Relaxed structures: CaF2

In CaF2, a fraction x of the Ca atoms was replaced by Sr. Every composition used one cell of 12 atoms with 4 of these sites, and the atoms and the lattice relaxed.

CaF2 (Fm-3m), relaxed in BEEF-vdW (VASP):
{"group": "Fm-3m", "cell": {"a": 5.57}, "sites": [["Ca", "4a", 0, 0, 0], ["F", "8c", 0.25, 0.25, 0.25]]}

SrCa3F8 (Pm-3m), relaxed in r2SCAN (our DFT code):
{"group": "Pm-3m", "cell": {"a": 5.531}, "sites": [["Ca", "3c", 0, 0.5, 0.5], ["F", "8g", 0.2561, 0.2561, 0.2561], ["Sr", "1a", 0, 0, 0]]}

SrCaF4 (P4/mmm), relaxed in BEEF-vdW (VASP):
{"group": "P4/mmm", "cell": {"a": 4.059, "c": 5.773}, "sites": [["Ca", "1d", 0.5, 0.5, 0.5], ["F", "4i", 0, 0.5, 0.2612], ["Sr", "1a", 0, 0, 0]]}

Sr3CaF8 (Pm-3m), relaxed in r2SCAN (our DFT code):
{"group": "Pm-3m", "cell": {"a": 5.705}, "sites": [["Ca", "1b", 0.5, 0.5, 0.5], ["F", "8g", 0.2563, 0.2563, 0.2563], ["Sr", "3d", 0, 0, 0.5]]}

SrF2 (Fm-3m), relaxed in r2SCAN (our DFT code):
{"group": "Fm-3m", "cell": {"a": 5.791}, "sites": [["F", "8c", 0.25, 0.25, 0.25], ["Sr", "4a", 0, 0, 0]]}

SrF2 (Fm-3m), relaxed in BEEF-vdW (VASP):
{"group": "Fm-3m", "cell": {"a": 5.923}, "sites": [["F", "8c", 0.25, 0.25, 0.25], ["Sr", "4a", 0, 0, 0]]}
